Relaxed structures: MnFe

In MnFe, every Mn atom was replaced by Co, Ni or Pt. Each began in the structure of MnFe, and the atoms and the lattice relaxed within its symmetry.

PtFe (P4/mmm), held on the lattice of MnFe, spin-polarized, relaxed in PBEsol (GPAW):
{"group": "P4/mmm", "cell": {"a": 2.433, "c": 3.444}, "sites": [["Fe", "1d", 0.5, 0.5, 0.5], ["Pt", "1a", 0, 0, 0]]}
